Relaxed structures: GaAlPSb

In GaAlPSb, one Ga atom in 9 was replaced by Zn, Ge or Pb. All runs used one cell of 36 atoms, in which the atoms and the lattice relaxed.

Zn substituting for Ga in GaAlPSb (P3m1), 1 in 9, relaxed in PBE (VASP):
{"group": "R3m", "cell": {"a": 12.296, "c": 20.578}, "sites": [["Al", "9b", 0.1103, 0.2206, 0.3258], ["Al", "9b", 0.1103, 0.5552, 0.6587], ["Al", "9b", 0.1106, 0.5553, 0.3248], ["Ga", "3a", 0, 0, 0.5086], ["Ga", "3a", 0, 0, 0.842], ["Ga", "18c", 0.0015, 0.3366, 0.8418], ["P", "3a", 0, 0, 0.295], ["P", "3a", 0, 0, 0.6253], ["P", "3a", 0, 0, 0.9582], ["P", "18c", 0.0003, 0.3328, 0.2917], ["Sb", "9b", 0.1078, 0.2157, 0.1228], ["Sb", "9b", 0.11, 0.555, 0.1238], ["Sb", "9b", 0.1103, 0.5552, 0.4566], ["Zn", "3a", 0, 0, 0.1813]]}

Ge substituting for Ga in GaAlPSb (P3m1), 1 in 9, relaxed in PBE (VASP):
{"group": "R3m", "cell": {"a": 12.429, "c": 20.353}, "sites": [["Al", "9b", 0.1101, 0.5551, 0.9905], ["Al", "9b", 0.1109, 0.2218, 0.6576], ["Al", "9b", 0.1111, 0.2222, 0.9912], ["Ga", "3a", 0, 0, 0.5086], ["Ga", "3a", 0, 0, 0.8422], ["Ga", "18c", 0.0028, 0.3353, 0.509], ["Ge", "3a", 0, 0, 0.1732], ["P", "3a", 0, 0, 0.2924], ["P", "3a", 0, 0, 0.6261], ["P", "3a", 0, 0, 0.9602], ["P", "18c", 0.0006, 0.3335, 0.6265], ["Sb", "9b", 0.106, 0.553, 0.7913], ["Sb", "9b", 0.1106, 0.2212, 0.4569], ["Sb", "9b", 0.1107, 0.2214, 0.7905]]}

Pb substituting for Ga in GaAlPSb (P3m1), 1 in 9, relaxed in PBE (VASP):
{"group": "R3m", "cell": {"a": 12.465, "c": 20.6}, "sites": [["Al", "9b", 0.1091, 0.5546, 0.6559], ["Al", "9b", 0.1097, 0.5549, 0.9944], ["Al", "9b", 0.1111, 0.5555, 0.3246], ["Ga", "3a", 0, 0, 0.5088], ["Ga", "3a", 0, 0, 0.8414], ["Ga", "18c", 0.0031, 0.3352, 0.5092], ["P", "3a", 0, 0, 0.3036], ["P", "3a", 0, 0, 0.626], ["P", "3a", 0, 0, 0.959], ["P", "18c", 0.0001, 0.3343, 0.9589], ["Pb", "3a", 0, 0, 0.1722], ["Sb", "9b", 0.0892, 0.5446, 0.7858], ["Sb", "9b", 0.1104, 0.5552, 0.1256], ["Sb", "9b", 0.1109, 0.5555, 0.457]]}
